Relaxed structures: TiTaC2

Biaxial strain was applied to TiTaC2 in the (0001) plane. Positive strain is tensile. Indices refer to the conventional cell of the ordered crystal (R3m). On the cubic axes of the simpler crystal in which Ta and Ti aren't told apart, (0001) is of the type {111}. The atoms and the rest of the lattice relaxed, so that the only stress is the imposed one.

TiTaC2 (R3m), -2% biaxial strain in the (0001) plane, relaxed in PBE (VASP):
{"group": "R3m", "cell": {"a": 3.318, "c": 16.852}, "sites": [["C", "3a", 0, 0, 0.0019], ["C", "3a", 0, 0, 0.5], ["Ta", "3a", 0, 0, 0.6222], ["Ti", "3a", 0, 0, 0.1259]]}

TiTaC2 (R3m), -1% biaxial strain in the (0001) plane, relaxed in PBE (VASP):
{"group": "R3m", "cell": {"a": 3.352, "c": 16.699}, "sites": [["C", "3a", 0, 0, 0.0012], ["C", "3a", 0, 0, 0.4996], ["Ta", "3a", 0, 0, 0.6228], ["Ti", "3a", 0, 0, 0.1264]]}

TiTaC2 (R3m), +1% biaxial strain in the (0001) plane, relaxed in PBE (VASP):
{"group": "R3m", "cell": {"a": 3.42, "c": 16.388}, "sites": [["C", "3a", 0, 0, 0.4988], ["C", "3a", 0, 0, 0.9999], ["Ta", "3a", 0, 0, 0.624], ["Ti", "3a", 0, 0, 0.1273]]}

TiTaC2 (R3m), +2% biaxial strain in the (0001) plane, relaxed in PBE (VASP):
{"group": "R3m", "cell": {"a": 3.454, "c": 16.23}, "sites": [["C", "3a", 0, 0, 0.4984], ["C", "3a", 0, 0, 0.9992], ["Ta", "3a", 0, 0, 0.6247], ["Ti", "3a", 0, 0, 0.1277]]}

TiTaC2 (R3m), +2% biaxial strain in the (0001) plane, other dimensions held, relaxed in PBE (VASP):
{"group": "R3m", "cell": {"a": 3.454, "c": 16.544}, "sites": [["C", "3a", 0, 0, 0.4993], ["C", "3a", 0, 0, 0.9995], ["Ta", "3a", 0, 0, 0.624], ["Ti", "3a", 0, 0, 0.1272]]}
